Relaxed structures: Sb2Se3S

In Sb2Se3S, every Sb atom was replaced by P, As or Bi. Each began in the structure of Sb2Se3S, and the atoms and the lattice relaxed within its symmetry.

P2Se3S (Cm), unstable to distortion according to a learned potential, relaxed in rVV10 (our DFT code) (doubtful: the result may have an error that comes from the set-up or the analysis):
{"group": "Cm", "cell": {"a": 15.366, "b": 3.769, "c": 11.982, "beta": 124.29}, "sites": [["P", "2a", 0.1487, 0, 0.4519], ["P", "2a", 0.1705, 0, 0.0507], ["P", "2a", 0.3102, 0.5, 0.9563], ["P", "2a", 0.3738, 0.5, 0.5478], ["S", "2a", 0.3035, 0, 0.6324], ["S", "2a", 0.3116, 0.5, 0.1349], ["Se", "2a", 0.0247, 0.5, 0.9371], ["Se", "2a", 0.1107, 0.5, 0.5759], ["Se", "2a", 0.1578, 0, 0.8491], ["Se", "2a", 0.2085, 0.5, 0.3468], ["Se", "2a", 0.4198, 0, 0.436], ["Se", "2a", 0.4601, 0, 0.0812]]}

P2Se3S (Cm), unstable to distortion according to a learned potential, relaxed in r2SCAN+D3(BJ) (our DFT code) (doubtful: the result may have an error that comes from the set-up or the analysis):
{"group": "Cm", "cell": {"a": 14.929, "b": 3.683, "c": 11.85, "beta": 122.13}, "sites": [["P", "2a", 0.1502, 0, 0.454], ["P", "2a", 0.1659, 0, 0.0493], ["P", "2a", 0.313, 0.5, 0.9605], ["P", "2a", 0.3736, 0.5, 0.542], ["S", "2a", 0.3028, 0, 0.6259], ["S", "2a", 0.3035, 0.5, 0.1308], ["Se", "2a", 0.0224, 0.5, 0.9381], ["Se", "2a", 0.1096, 0.5, 0.5753], ["Se", "2a", 0.1638, 0, 0.857], ["Se", "2a", 0.2124, 0.5, 0.3506], ["Se", "2a", 0.4235, 0, 0.4326], ["Se", "2a", 0.4592, 0, 0.0838]]}

As2Se3S (Cm), relaxed in rVV10 (our DFT code) (doubtful: the result may have an error that comes from the set-up or the analysis):
{"group": "Cm", "cell": {"a": 15.902, "b": 3.897, "c": 12.079, "beta": 125.96}, "sites": [["As", "2a", 0.1378, 0, 0.4391], ["As", "2a", 0.1814, 0, 0.0626], ["As", "2a", 0.3086, 0.5, 0.9422], ["As", "2a", 0.376, 0.5, 0.5643], ["S", "2a", 0.3008, 0, 0.6414], ["S", "2a", 0.3235, 0.5, 0.1425], ["Se", "2a", 0.029, 0.5, 0.938], ["Se", "2a", 0.1038, 0.5, 0.5702], ["Se", "2a", 0.1549, 0, 0.8413], ["Se", "2a", 0.2051, 0.5, 0.3424], ["Se", "2a", 0.4167, 0, 0.4416], ["Se", "2a", 0.4625, 0, 0.0743]]}

As2Se3S (Cm), relaxed in r2SCAN+D3(BJ) (our DFT code) (doubtful: the result may have an error that comes from the set-up or the analysis):
{"group": "Cm", "cell": {"a": 15.505, "b": 3.809, "c": 11.92, "beta": 124.45}, "sites": [["As", "2a", 0.1257, 0, 0.4397], ["As", "2a", 0.1883, 0, 0.0547], ["As", "2a", 0.3213, 0.5, 0.9397], ["As", "2a", 0.3619, 0.5, 0.5591], ["S", "2a", 0.1815, 0, 0.8621], ["S", "2a", 0.2021, 0.5, 0.364], ["Se", "2a", 0.0367, 0.5, 0.924], ["Se", "2a", 0.0818, 0.5, 0.5597], ["Se", "2a", 0.292, 0, 0.6533], ["Se", "2a", 0.3394, 0.5, 0.1522], ["Se", "2a", 0.3976, 0, 0.43], ["Se", "2a", 0.4717, 0, 0.0616]]}

Bi2Se3S (Cm), relaxed in rVV10 (our DFT code) (doubtful: the result may have an error that comes from the set-up or the analysis):
{"group": "Cm", "cell": {"a": 16.903, "b": 4.198, "c": 12.057, "beta": 128.12}, "sites": [["Bi", "2a", 0.1089, 0, 0.3922], ["Bi", "2a", 0.2079, 0, 0.1021], ["Bi", "2a", 0.2993, 0.5, 0.9015], ["Bi", "2a", 0.3894, 0.5, 0.616], ["S", "2a", 0.2868, 0, 0.6501], ["S", "2a", 0.3429, 0.5, 0.1557], ["Se", "2a", 0.0384, 0.5, 0.9416], ["Se", "2a", 0.0866, 0.5, 0.5464], ["Se", "2a", 0.1512, 0, 0.8308], ["Se", "2a", 0.21, 0.5, 0.3413], ["Se", "2a", 0.415, 0, 0.4615], ["Se", "2a", 0.4635, 0, 0.0607]]}

Bi2Se3S (Cm), relaxed in r2SCAN+D3(BJ) (our DFT code) (doubtful: the result may have an error that comes from the set-up or the analysis):
{"group": "Cm", "cell": {"a": 16.596, "b": 4.126, "c": 11.905, "beta": 127.63}, "sites": [["Bi", "2a", 0.1113, 0, 0.3953], ["Bi", "2a", 0.2047, 0, 0.0987], ["Bi", "2a", 0.3003, 0.5, 0.9042], ["Bi", "2a", 0.3885, 0.5, 0.6121], ["S", "2a", 0.287, 0, 0.6474], ["S", "2a", 0.3391, 0.5, 0.1522], ["Se", "2a", 0.0371, 0.5, 0.9425], ["Se", "2a", 0.0876, 0.5, 0.5474], ["Se", "2a", 0.1531, 0, 0.8339], ["Se", "2a", 0.2112, 0.5, 0.3435], ["Se", "2a", 0.4169, 0, 0.4613], ["Se", "2a", 0.4633, 0, 0.0614]]}

As2Se3S (Cm), held on the lattice of Sb2Se3S, relaxed in HSE06+D3 (VASP) (doubtful: the result may have an error that comes from the set-up or the analysis):
{"group": "Cm", "cell": {"a": 16.046, "b": 4.009, "c": 12.234, "beta": 124.97}, "sites": [["As", "2a", 0.1422, 0, 0.4453], ["As", "2a", 0.1813, 0, 0.0574], ["As", "2a", 0.3106, 0.5, 0.9489], ["As", "2a", 0.3687, 0.5, 0.5553], ["S", "2a", 0.2979, 0, 0.6317], ["S", "2a", 0.3164, 0.5, 0.1344], ["Se", "2a", 0.0362, 0.5, 0.9475], ["Se", "2a", 0.0968, 0.5, 0.561], ["Se", "2a", 0.1668, 0, 0.8536], ["Se", "2a", 0.2051, 0.5, 0.351], ["Se", "2a", 0.4177, 0, 0.4476], ["Se", "2a", 0.4604, 0, 0.0663]]}

As2Se3S (Cm), held on the lattice of Sb2Se3S, relaxed in rVV10 (our DFT code) (doubtful: the result may have an error that comes from the set-up or the analysis):
{"group": "Cm", "cell": {"a": 16.548, "b": 4.108, "c": 12.137, "beta": 126.64}, "sites": [["As", "2a", 0.1423, 0, 0.4404], ["As", "2a", 0.1833, 0, 0.0612], ["As", "2a", 0.3061, 0.5, 0.9433], ["As", "2a", 0.3726, 0.5, 0.5643], ["S", "2a", 0.3004, 0, 0.6419], ["S", "2a", 0.3209, 0.5, 0.1423], ["Se", "2a", 0.034, 0.5, 0.9435], ["Se", "2a", 0.0988, 0.5, 0.5616], ["Se", "2a", 0.159, 0, 0.8418], ["Se", "2a", 0.2054, 0.5, 0.344], ["Se", "2a", 0.4178, 0, 0.4487], ["Se", "2a", 0.4596, 0, 0.067]]}

As2Se3S (Cm), held on the lattice of Sb2Se3S, relaxed in r2SCAN+D3(BJ) (our DFT code) (doubtful: the result may have an error that comes from the set-up or the analysis):
{"group": "Cm", "cell": {"a": 16.141, "b": 4.021, "c": 12.047, "beta": 125.18}, "sites": [["As", "2a", 0.1419, 0, 0.442], ["As", "2a", 0.1824, 0, 0.0595], ["As", "2a", 0.309, 0.5, 0.9454], ["As", "2a", 0.3699, 0.5, 0.5604], ["S", "2a", 0.2968, 0, 0.6359], ["S", "2a", 0.3176, 0.5, 0.1371], ["Se", "2a", 0.035, 0.5, 0.9452], ["Se", "2a", 0.0972, 0.5, 0.5611], ["Se", "2a", 0.1644, 0, 0.849], ["Se", "2a", 0.2075, 0.5, 0.3488], ["Se", "2a", 0.4183, 0, 0.4483], ["Se", "2a", 0.46, 0, 0.0672]]}
